Relaxed structures: CaCuP

In CaCuP, one Cu atom in 8 was replaced by Mg or Pb. All runs used one cell of 24 atoms, in which the atoms and the lattice relaxed.

Pb substituting for Cu in CaCuP (P63/mmc), 1 in 8, relaxed in PBE (GPAW):
{"group": "P3m1", "cell": {"a": 8.166, "c": 8.256}, "sites": [["Ca", "1c", "2/3", "1/3", 0.5219], ["Ca", "1c", "2/3", "1/3", 0.9984], ["Ca", "3d", 0.1577, 0.3155, 0.9806], ["Ca", "3d", 0.168, 0.336, 0.5016], ["Cu", "1a", 0, 0, 0.738], ["Cu", "3d", 0.0027, 0.5013, 0.7489], ["Cu", "3d", 0.3266, 0.1633, 0.2507], ["P", "1a", 0, 0, 0.2405], ["P", "1b", "1/3", "2/3", 0.7336], ["P", "3d", 0.3338, 0.1669, 0.7511], ["P", "3d", 0.5174, 0.0347, 0.2745], ["Pb", "1b", "1/3", "2/3", 0.2013]]}
